Relaxed structures: Sc3Ir2Sn

In Sc3Ir2Sn, a fraction x of the Ir atoms was replaced by Rh. Every composition used one cell of 12 atoms with 4 of these sites, and the atoms and the lattice relaxed.

Sc3Ir2Sn (P4/mmm), relaxed in r2SCAN (VASP):
{"group": "P4/mmm", "cell": {"a": 3.146, "c": 11.396}, "sites": [["Ir", "2h", 0.5, 0.5, 0.1503], ["Sc", "1a", 0, 0, 0], ["Sc", "2g", 0, 0, 0.2944], ["Sn", "1d", 0.5, 0.5, 0.5]]}

Sc3Ir2Sn (P4/mmm), relaxed in PBEsol (Quantum ESPRESSO):
{"group": "P4/mmm", "cell": {"a": 3.113, "c": 11.266}, "sites": [["Ir", "2h", 0.5, 0.5, 0.1505], ["Sc", "1a", 0, 0, 0], ["Sc", "2g", 0, 0, 0.2955], ["Sn", "1d", 0.5, 0.5, 0.5]]}

Sc6Ir3RhSn2 (I4mm), relaxed in PBEsol (Quantum ESPRESSO):
{"group": "I4mm", "cell": {"a": 4.412, "c": 22.436}, "sites": [["Ir", "2a", 0, 0, 0.4248], ["Ir", "2a", 0, 0, 0.5757], ["Ir", "2a", 0, 0, 0.9249], ["Rh", "2a", 0, 0, 0.0748], ["Sc", "4b", 0, 0.5, 0.0003], ["Sc", "4b", 0, 0.5, 0.1477], ["Sc", "4b", 0, 0.5, 0.3521], ["Sn", "2a", 0, 0, 0.2496], ["Sn", "2a", 0, 0, 0.75]]}

Sc3IrRhSn (I4/mmm), relaxed in PBEsol (Quantum ESPRESSO):
{"group": "I4/mmm", "cell": {"a": 4.422, "c": 22.326}, "sites": [["Ir", "4e", 0, 0, 0.1744], ["Rh", "4e", 0, 0, 0.3246], ["Sc", "4d", 0, 0.5, 0.25], ["Sc", "8g", 0, 0.5, 0.1022], ["Sn", "2a", 0, 0, 0], ["Sn", "2b", 0, 0, 0.5]]}

Sc6IrRh3Sn2 (I4mm), relaxed in PBEsol (Quantum ESPRESSO):
{"group": "I4mm", "cell": {"a": 4.426, "c": 22.271}, "sites": [["Ir", "2a", 0, 0, 0.9244], ["Rh", "2a", 0, 0, 0.0751], ["Rh", "2a", 0, 0, 0.4255], ["Rh", "2a", 0, 0, 0.5753], ["Sc", "4b", 0, 0.5, 0.0001], ["Sc", "4b", 0, 0.5, 0.1479], ["Sc", "4b", 0, 0.5, 0.352], ["Sn", "2a", 0, 0, 0.2501], ["Sn", "2a", 0, 0, 0.7496]]}

Sc3Rh2Sn (P4/mmm), relaxed in r2SCAN (VASP):
{"group": "P4/mmm", "cell": {"a": 3.169, "c": 11.207}, "sites": [["Rh", "2h", 0.5, 0.5, 0.1502], ["Sc", "1a", 0, 0, 0], ["Sc", "2g", 0, 0, 0.2954], ["Sn", "1d", 0.5, 0.5, 0.5]]}

Sc3Rh2Sn (P4/mmm), relaxed in PBEsol (Quantum ESPRESSO):
{"group": "P4/mmm", "cell": {"a": 3.134, "c": 11.101}, "sites": [["Rh", "2h", 0.5, 0.5, 0.1502], ["Sc", "1a", 0, 0, 0], ["Sc", "2g", 0, 0, 0.2961], ["Sn", "1d", 0.5, 0.5, 0.5]]}
